Computed properties of TiSiO4 (C2)

This crystal was built from GeSiO4 (C2; itself made from SiO2 by substitution) by replacing Ge by Ti.

How was it computed?
The geometry is from PBEsol (our DFT code, 420 eV cutoff) under symmetry constraints. Single-point runs followed with the hybrid PBE0 (our DFT code). Values from the machine-learned potential SevenNet-l3i5 follow a separate relaxation.

Computing times, on virtual CPUs of a shared Intel Xeon (Granite Rapids) server
Method | k-points | One run
PBEsol (our DFT code) | 6×6×3 | 73 s on 1 CPU
r2SCAN (VASP) | 6×6×3 | not given
PBE0 (our DFT code) | 3×3×2 | 2.1 min on 1 CPU
SevenNet-l3i5 | n/a | under 1 s on 1 CPU
One run is the wall time to compute the 12-atom cell from scratch, at fixed geometry with those k-points, plus any analysis of its bands, orbitals and charges, which differs between methods.

In PBEsol, the conduction edge lies off the points of symmetry and was only roughly located, which at times puts the electron mass 10% or more off.

Where are the atoms?
{"space_group": "C2 (No. 5)", "abc_angstrom": [9.169, 5.295, 9.25], "angles": [90, 90.47, 90], "sites": [["O", "4c", 0.3131, 0.2955, 0.007], ["O", "4c", 0.2505, 0.2666, 0.5057], ["O", "4c", 0.1649, 0.5013, 0.268], ["O", "2b", 0, 0.5154, 0.5], ["O", "2a", 0, 0.3576, 0], ["Si", "4c", 0.3337, 0.0122, 0.5567], ["Ti", "4c", 0.1663, 0.4879, 0.0732]]}

What is known of its stability?
At 0 K, PBEsol finds it unstable, with imaginary vibration at the zone centre (down to 38i cm⁻¹).

What does the calculation predict?
Band gap (eV): PBEsol gives 3.64, PBE0 gives 6.18
Formation energy (eV/atom): PBEsol gives −2.917, SevenNet-l3i5 gives −2.890
Volume per atom (Å³): PBEsol gives 18.71, SevenNet-l3i5 gives 19.13
Harmonic-mean electron mass (m_e): PBEsol gives 2.281

In PBEsol the gap is direct; the valence edge is mainly O p; the conduction edge is mainly Ti d. PBEsol in the program GPAW has no result, as its relaxation didn't settle in 14 steps. Local-orbital vdW-DF in the program SIESTA has no result, as its relaxation didn't settle in 14 steps.